Crystal record: Ta5Sb (P2/m)

This crystal was built from Zr5Bi (Cmmm) by replacing Zr by Ta, then replacing Bi by Sb.

We optimised the atoms and lattice with plane-wave r2SCAN in our DFT code, keeping the symmetry. We then ran the hybrid HSE06 (our DFT code) and the hybrid HISS+SOC (our DFT code) on the result. For comparison we relaxed it with PBEsol (our DFT code).

Computing times, on virtual CPUs of a shared AMD EPYC server
Method | k-points | One run
r2SCAN (our DFT code) | 8×10×5 | 73 s on 1 CPU
r2SCAN (VASP) | 8×10×5 | not given
PBEsol (our DFT code) | 8×10×5 | 47 s on 1 CPU
SCAN (GPAW) | 8×10×5 | not given
MS-B86bl (VASP) | 8×10×5 | not given
HSE06 (our DFT code) | 7×8×4 | 68 s on 4 CPUs
HISS+SOC (our DFT code) | 7×8×4 | 4 min on 12 CPUs
One run is the wall time to compute the 6-atom cell from scratch, at fixed geometry with those k-points, plus any analysis of its bands, orbitals and charges, which differs between methods.

HSE06 tends to make a metal's bands too wide and its moments too large, so a GGA is often nearer to measurement. HISS+SOC tends to make a metal's bands too wide and its moments too large, so a GGA is often nearer to measurement. HISS is a doubly range-separated hybrid on PBE, with exact exchange only at middle range. The density of states is a broadened average over interpolated bands, and can be 20% or more from the value at the Fermi level itself.

The crystal is monoclinic (P2/m). Its primitive cell in extended XYZ format, in Å:
6
Lattice="-4.599 -0.1381 0 0 0 -3.5145 2.0943 -6.7676 0" pbc="T T T"
Ta 0 0 0
Ta -2.433 -2.405 0
Ta -0.072 -4.5 0
Ta -2.372 -4.671 -1.757
Ta -0.132 -2.234 -1.757
Sb -2.3 -0.069 -1.757

At 0 K, PBEsol finds no imaginary vibration at the zone centre. The machine-learned potential SevenNet-l3i5 relaxes the crystal into a higher symmetry, or very nearly so.

Formation energy (eV/atom): r2SCAN gives −0.062, PBEsol gives −0.050
Volume per atom (Å³): r2SCAN gives 18.40, PBEsol gives 18.06
Bulk modulus (GPa): PBEsol gives 199
Density of states at E_F (states/eV per atom): r2SCAN gives 0.62, HSE06 gives 0.52, PBEsol gives 0.66, HISS+SOC gives 0.53
Shear modulus (GPa): PBEsol gives 67
Debye temperature from elasticity (K): PBEsol gives 264
Highest phonon at Γ (cm⁻¹): PBEsol gives 209

It has no band gap in r2SCAN, and the states at the Fermi level are mainly Ta d. It has none in HSE06 or HISS+SOC either.